Computed properties of Zr3NiGe2Si2 (Pmm2)

This crystal was derived from Ti3NiGe2Si2 (Pmm2; itself made from TiSi by substitution) by replacing Ti by Zr.

How was it computed?
r2SCAN: meta-GGA DFT (VASP), gave the structure
PBEsol: plane-wave DFT (GPAW), relaxed for itself
MACE-MPA-0: machine-learned potential, relaxed for itself

Computing times, on virtual CPUs of a shared Intel Xeon server
Method | k-points | One run
r2SCAN (VASP) | 10×6×8 | not given
r2SCAN (GPAW) | 10×6×8 | 3.9 min on 8 CPUs
PBEsol (GPAW) | 10×6×8 | 3 min on 8 CPUs
MACE-MPA-0 | n/a | under 1 s on 1 CPU
One run is the wall time to compute the 8-atom cell from scratch, at fixed geometry with those k-points, plus any analysis of its bands, orbitals and charges, which differs between methods.

A machine-learned potential finds that this structure, once disturbed, distorts and gains at least 82 meV per atom. The properties listed below are for a state with no moment on Ni. The density of states is a broadened average over interpolated bands, and can be 20% or more from the value at the Fermi level itself.

What does the calculation predict?
Formation energy (eV/atom): r2SCAN gives −0.504, PBEsol gives −0.575, MACE-MPA-0 gives −0.494
Volume per atom (Å³): r2SCAN gives 17.20, PBEsol gives 16.77, MACE-MPA-0 gives 17.32
Density of states at E_F (states/eV per atom): r2SCAN gives 0.35, PBEsol gives 0.39

It has no band gap in r2SCAN.

What is known of its stability?
At 0 K, MACE-MPA-0 finds it unstable against strain.

Where are the atoms?
Orthorhombic, Pmm2 (No. 25), with a = 3.810 Å, b = 7.065 Å, c = 5.111 Å
Si 2h (1/2, 0.205, 0.989)
Zr 1b (0, 1/2, 0.118), 1d (1/2, 1/2, 0.627), 1c (1/2, 0, 0.452)
Ni 1a (0, 0, 0.989)
Ge 2g (0, 0.240, 0.621)